Ba2ZrSnS6 (Pmn21)

This crystal was built from BaTeS3 (Pnma) by replacing 50% of the Te by Sn in an ordered pattern, then replacing Te by Zr.

How was it computed?
VASP relaxed the cell in r2SCAN, with PBE PAW potentials (S, Zr_sv, Sn_d, Ba_sv_GW), a 520 eV cutoff, Gaussian smearing of 0.02 eV. That geometry also served for the hybrid HSE06 (VASP). A copy was also relaxed with PBEsol (GPAW).

Computing times, on virtual CPUs of a shared Intel Xeon server
Method | k-points | One run
r2SCAN (VASP) | 3×3×2 | not given
PBEsol (GPAW) | 3×3×2 | 3.5 min on 4 CPUs
LAK (VASP) | 3×3×2 | not given
mTASK (VASP) | 3×3×2 | not given
M05-2X (VASP) | 2×2×1 | not given
HSE06 (VASP) | 2×2×1 | not given
One run is the wall time to compute the 20-atom cell from scratch, at fixed geometry with those k-points, plus any analysis of its bands, orbitals and charges, which differs between methods.

The formation energy's elemental references include the S8 molecule.

Where are the atoms?
Orthorhombic, Pmn21 (No. 31), with a = 7.000 Å, b = 6.327 Å, c = 11.747 Å
S 2a (0, 0.404, 0.9210), 2a (0, 0.900, 0.5776), 4b (0.249, 0.594, 0.1633), 4b (0.251, 0.099, 0.3374)
Sn 2a (0, 0.663, 0.7506)
Zr 2a (0, 0.166, 0.7487)
Ba 2a (0, 0.502, 0.4130), 2a (0, 0.011, 0.0876)

What does the calculation predict?
Method | Band gap (eV) | Formation energy (eV/atom) | Volume per atom (Å³) | Harmonic-mean electron mass (m_e)
r2SCAN | 1.58 | −1.686 | 26.02 | 0.396
HSE06 | 2.17 | n/a | n/a | n/a
PBEsol | 1.10 | −1.489 | 24.80 | n/a

In r2SCAN the gap is direct; the valence edge is mainly S p; the conduction edge is mainly Sn s and S p. M05-2X typically makes a semiconductor's gap 2.1 eV too wide. The hybrid M05-2X in the program VASP disagrees on the band gap, giving 4.69 eV.

What is known of its stability?
At 0 K, the machine-learned potential SevenNet-l3i5 finds a vibration that is very soft or unstable.